TiWN (Imma)

The starting structure is that of Ti2N (I4_1/amd), with 1/2 of the Ti replaced by W in one ordered arrangement.

The geometry is from r2SCAN (our DFT code, 500 eV cutoff) under symmetry constraints. Values from the hybrid HSE06 (our DFT code) follow a separate relaxation.

Computing times, on virtual CPUs of a shared AMD EPYC server
Method | k-points | One run
r2SCAN (our DFT code) | 12×12×12 | 70 s on 1 CPU
r2SCAN+SOC (our DFT code) | 12×12×12 | 2.6 min on 2 CPUs
HSE06 (our DFT code) | 10×10×10 | 54 s on 8 CPUs
PBEsol+DMFT (w2dynamics) | 12×12×12 | not given
One run is the wall time to compute the 6-atom cell from scratch, at fixed geometry with those k-points, plus any analysis of its bands, orbitals and charges, which differs between methods. DMFT's k-points and times are for primitive cells, which can have fewer atoms, and one run covers its bands and all the iterations of its loop.

The plasma energy is the unscreened one, from the bands' slopes on the Fermi surface, which was sampled on a fine grid of its own, and not on the k-mesh. It is not the plasmon's energy, which is shifted by transitions between bands. Among metals that have been measured, Drude fits to optical data mostly come within 10% of such values for simple and noble metals. They are up to about 40% lower for transition metals and their compounds, and lower still for strongly correlated ones. The mean over directions is a root mean square. Spin-orbit coupling can matter with W: in tests on metals with 5d elements, it lowered the plasma energy by 5% typically and 17% at most. The resistivity is only the part that phonons cause in a perfect, ordered crystal, by the Boltzmann equation with harmonic phonons and no thermal expansion. In tests, half of 74 compounds measured 1.1 to 2 times r2SCAN's value, or 1.2 to 2.1 times PBEsol's, in part from their defects. A quarter measured more, carbides often several times as much, and a few about a third less than was computed. Spin-orbit coupling is left out, and can matter with W: in tests with Ta, W, Re, Ir and Pt, leaving it out put the resistivity 4 to 36% low. The mean over directions is the inverse of the mean conductivity, and is near a polycrystal's value. HSE06 tends to make a metal's bands too wide and its moments too large, so a GGA is often nearer to measurement.

The crystal is orthorhombic (Imma). Its primitive cell in extended XYZ format, in Å:
6
Lattice="-2.1086 2.1416 3.9701 2.1086 -2.1416 3.9701 2.1086 2.1416 -3.9701" pbc="T T T"
N 2.109 -1.071 3.016
N 0 3.212 0.954
Ti 2.109 1.071 -0.959
Ti 0 1.071 4.929
W 0 1.071 1.172
W 2.109 1.071 2.798

At 0 K, r2SCAN finds no imaginary vibration in a supercell of 384 atoms.

Formation energy (eV/atom): r2SCAN gives −0.847, HSE06 gives −0.783
Volume per atom (Å³): r2SCAN gives 11.95, HSE06 gives 11.79
Resistivity from phonons at 300 K (mean over directions), in μΩ cm: r2SCAN gives 32.0
Drude plasma energy (mean over directions), in eV: r2SCAN gives 4.10

It has no band gap in r2SCAN, and the states at the Fermi level are mainly Ti d and W d. It has none in HSE06 either. LDA in the program VASP disagrees on the formation energy, giving −1.069 eV/atom. Dynamical mean-field theory (PBEsol+DMFT in w2dynamics; U = 4.6 eV and J = 0.57 eV on Ti d; a static U of 6 eV on N p) describes the paramagnet at 600 K. Such results depend on U and J, and some true Mott insulators stay metals. The paramagnet is a Fermi liquid. It has a mass enhancement of 1.1 and no large unscreened d moment.